Computed properties of Au3BiO6 (Cmmm)

Au3BiO6 was derived from Cu3BiO6 (Cmmm) by replacing Cu by Au.

VASP relaxed the cell in r2SCAN, with PBE PAW potentials (O, Au, Bi_d), a 520 eV cutoff, Gaussian smearing of 0.1 eV. A copy was also relaxed with the machine-learned potential SevenNet-l3i5 and BEEF-vdW (VASP).

Computing times, on virtual CPUs of a shared Intel Xeon server
Method | k-points | One run
r2SCAN (VASP) | 6×6×10 | not given
r2SCAN (GPAW) | 6×6×10 | 5.5 min on 8 CPUs
BEEF-vdW (VASP) | 6×6×10 | not given
revTPSS (VASP) | 6×6×10 | not given
SevenNet-l3i5 | n/a | under 1 s on 1 CPU
One run is the wall time to compute the 10-atom cell from scratch, at fixed geometry with those k-points, plus any analysis of its bands, orbitals and charges, which differs between methods.

A machine-learned potential finds that this structure, once disturbed, distorts and gains at least 92 meV per atom. BEEF-vdW is a GGA with nonlocal correlation for dispersion forces, fitted with surface chemistry in mind. The density of states is a broadened average over interpolated bands, and can be 20% or more from the value at the Fermi level itself.

data_Au3BiO6
_symmetry_space_group_name_H-M 'Cmmm'
_symmetry_Int_Tables_number 65
_cell_length_a 7.204
_cell_length_b 10.482
_cell_length_c 3.679
_cell_angle_alpha 90
_cell_angle_beta 90
_cell_angle_gamma 90
loop_
_atom_site_label
_atom_site_fract_x
_atom_site_fract_y
_atom_site_fract_z
O1 0 0.1532 0.5
O2 0.2979 0.1302 0
Au1 0 0.5 0
Au2 0.25 0.25 0.5
Bi1 0 0 0

At 0 K, SevenNet-l3i5 finds it unstable, with imaginary vibration at the zone centre (down to 328i cm⁻¹).

Method | Formation energy (eV/atom) | Volume per atom (Å³) | Density of states at E_F (states/eV per atom)
r2SCAN | −0.332 | 13.89 | 0.49
SevenNet-l3i5 | −0.275 | 14.49 | n/a
BEEF-vdW | −0.283 | 14.62 | 0.58

It has no band gap in r2SCAN, and the states at the Fermi level are mainly Au d and O p. In GPAW, r2SCAN gives a formation energy of −0.219 eV/atom. The hybrid HSE06 in the program VASP has no result, as it failed a test of convergence.